Monoclinic SnGeSc2Te5 from first principles

This crystal was built from Ge2Bi2Te5 (Cm; itself made from Ge2Sb2Te5 by substitution) by replacing Bi by Sc, then replacing 50% of the Ge by Sn in an ordered pattern.

Structure relaxed by PBE in our DFT code. Also run on that structure: the hybrid HSE06 (VASP). Relaxed separately: the machine-learned potential PET-MAD-S 1.6.

Computing times, on virtual CPUs of a shared Intel Xeon (Granite Rapids) server
Method | k-points | One run
PBE (our DFT code) | 5×5×4 | 3.7 min on 1 CPU
r2SCAN (VASP) | 5×5×4 | not given
HSE06 (VASP) | 3×3×2 | not given
PET-MAD-S 1.6 | n/a | under 1 s on 1 CPU
One run is the wall time to compute the 9-atom cell from scratch, at fixed geometry with those k-points, plus any analysis of its bands, orbitals and charges, which differs between methods.

The HSE06 k-mesh misses a band edge, which was reached by a step of 0.28 eV along the PBE bands. Spin-orbit coupling is left out of the properties listed below, though the crystal holds Te. In PBE, the valence edge lies off the points of symmetry and was only roughly located, which at times puts the hole mass 10% or more off.

The crystal is monoclinic (Cm). Its primitive cell in extended XYZ format, in Å:
9
Lattice="6.6929 -3.0328 0.0865 6.6929 3.0328 0.0865 -6.5971 0 6.7705" pbc="T T T"
Sn 6.582 0 0.153
Ge 2.545 0 1.336
Te 1.367 0 3.983
Te -2.672 0 5.325
Te 0.067 0 0.023
Te 9.509 0 1.592
Te 5.461 0 2.935
Sc -1.296 0 2.819
Sc 8.191 0 4.157

Band gap (eV): PBE gives 0.47, HSE06 gives 1.02
Formation energy (eV/atom): PBE gives −0.710, PET-MAD-S 1.6 gives −0.825
Volume per atom (Å³): PBE gives 30.92, PET-MAD-S 1.6 gives 30.72
Harmonic-mean electron mass (m_e): PBE gives 0.669
Harmonic-mean hole mass (m_e): PBE gives 0.21

In PBE the gap is indirect; the conduction edge is mainly Sc d. Local-orbital revPBE in the program GPAW disagrees on the harmonic-mean electron mass, giving 1.156 m_e.

At 0 K, PBE finds it unstable, with imaginary vibration at the zone centre (down to 31i cm⁻¹).